In5BiS2Se2Te5 (Cm)

In5BiS2Se2Te5 was derived from Sb6S2Se2Te5 (C2/m; itself made from Sb2Te3 by substitution) by replacing Sb by Bi, then replacing 83.3% of the Bi by In in an ordered pattern.

Method
Our DFT code relaxed the cell in r2SCAN+D3(BJ), with our DFT code's soft PAW datasets, plane waves to 500 eV, Gaussian smearing of 0.1 eV. That geometry also served for the hybrid HSE06+D3(BJ) (our DFT code).

Computing times, on virtual CPUs of a shared AMD EPYC server
Method | k-points | One run
r2SCAN+D3(BJ) (our DFT code) | 7×3×7 | 6.2 min on 2 CPUs
r2SCAN+D3(BJ) (GPAW) | 7×3×7 | not given
HISS (our DFT code) | 4×2×4 | 94 s on 4 CPUs
HSE06+D3(BJ) (our DFT code) | 4×2×4 | 1.7 min on 4 CPUs
One run is the wall time to compute the 15-atom cell from scratch, at fixed geometry with those k-points, plus any analysis of its bands, orbitals and charges, which differs between methods.

Spin-orbit coupling is left out of the properties listed below, though the crystal holds Bi and Te. The formation energy's elemental references include the S8 molecule.

Properties
Property | r2SCAN+D3(BJ) | HSE06+D3(BJ)
Band gap (eV) | 0.57 | 0.83
Formation energy (eV/atom) | −0.491 | n/a
Volume per atom (Å³) | 29.92 | n/a
Harmonic-mean hole mass (m_e) | 0.43 | n/a

In r2SCAN+D3(BJ) the gap is nearly direct; the valence edge is mainly Te p; the conduction edge is mainly In s and Te p. rVV10 in our DFT code disagrees on the band gap, giving 0.12 eV. OptB86b-vdW in the program VASP disagrees on the band gap, giving 0.31 eV.

Stability
Its r2SCAN+D3(BJ) energy of mixing from Bi6S2Se2Te5 and In6S2Se2Te5 in the C2/m structure is −5 meV/atom.

Structure
The crystal is monoclinic (Cm). Its primitive cell in fractional coordinates:
a, b, c = 4.132, 10.461, 10.988 Å; α, β, γ = 105.53°, 100.84°, 90°
S 0.7539 0.3388 0.5077
S 0.2366 0.6864 0.4732
Se 0.8526 0.9814 0.7051
Se 0.1854 0.033 0.3708
In 0.6374 0.1904 0.2749
In 0.9623 0.1788 0.9246
In 0.0211 0.7839 0.0422
In 0.2893 0.2355 0.5787
In 0.3575 0.8017 0.715
Bi 0.7073 0.8284 0.4146
Te 0.5742 0.6524 0.1485
Te 0.8912 0.6381 0.7825
Te 0.0936 0.3356 0.1872
Te 0.4228 0.3296 0.8455
Te 0.5147 0.9861 0.0295